Magnetic moments of Gd3Ni7P4 (C2/m)

The starting structure is that of Gd3Pd7P4 (C2/m), with Pd replaced by Ni.

Method
VASP relaxed the atoms and the lattice in PBE+U, with PBE PAW potentials (P, Ni_pv, Gd), a 520 eV cutoff, Gaussian smearing of 0.1 eV, U = 6 eV on Gd f and 7×7×7 k-points along the computed cell's own vectors. The spins are collinear and spin–orbit coupling is left out, so no moment has an orbital part. An atom's moment is the part within a sphere round it, so the atoms' moments needn't add up to the cell's. In a test, a search of spin orders like the one below ended with antiparallel spins for three in four known antiferromagnets, and with parallel ones for seven in eight ferromagnets.

Computing times, on virtual CPUs of a shared Intel Xeon server
Method | k-points | Work | Runs | Total CPU time
PBE+U (VASP) | 7×7×7 | 1 cell of 14 atoms, relaxed | 6 | 100 h
A total includes any relaxation, mostly from another method's geometry, and further runs for band edges, spin states, other properties or references, whose cells and meshes can differ.

The PBE+U formation energy is against the pure elements, each relaxed by the same method, and has no fitted corrections. In a test on known compounds, such values lay typically 0.05 eV per atom from measured enthalpies, and over 0.18 in one case of ten. It doesn't show whether the crystal is stable against other compounds.

Results
Net spin moment of the 14-atom cell: PBE+U gives 21.21 μB
Formation energy: PBE+U gives −0.848 eV/atom
Volume: PBE+U gives 14.43 Å³ per atom

In PBE+U the state given has parallel spins, and no gap or one of under 0.1 eV. Its spins started with sizes of 1.5 μB on Ni and 7 μB on Gd. The crystal was first relaxed from a start with the spin of Gd opposed to those of the 3d metals, and two other patterns of signs were then tried at that geometry. The first state is the one given. The nearest other had antiparallel spins that cancel, and lay within 1 meV per atom of Gd of it, above or below. So small a difference leaves the true order open. The relaxation kept the symmetry of the atoms and their starting spins. Any distortions of under 0.02 Å were then averaged out.

Structure
The crystal is monoclinic, C2/m (No. 12), with a = 14.683 Å, b = 3.826 Å, c = 8.968 Å, β = 126.7°. These and the sites are of the conventional cell, and the computed one has 14 atoms.

Element | Site | Position | Spin moment in PBE+U (μB)
P | 4i | 0.6616, 0, 0.2777 | −0.03
P | 4i | 0.1091, 0, 0.8240 | −0.02
Ni | 4i | 0.6916, 0, 0.0222 | −0.04
Ni | 4i | 0.5065, 0, 0.2808 | −0.02
Ni | 4i | 0.1606, 0, 0.4169 | −0.04
Ni | 2c | 0, 0, 1/2 | −0.04
Gd | 4i | 0.3193, 0, 0.3234 | 6.89
Gd | 2a | 0, 0, 0 | 6.89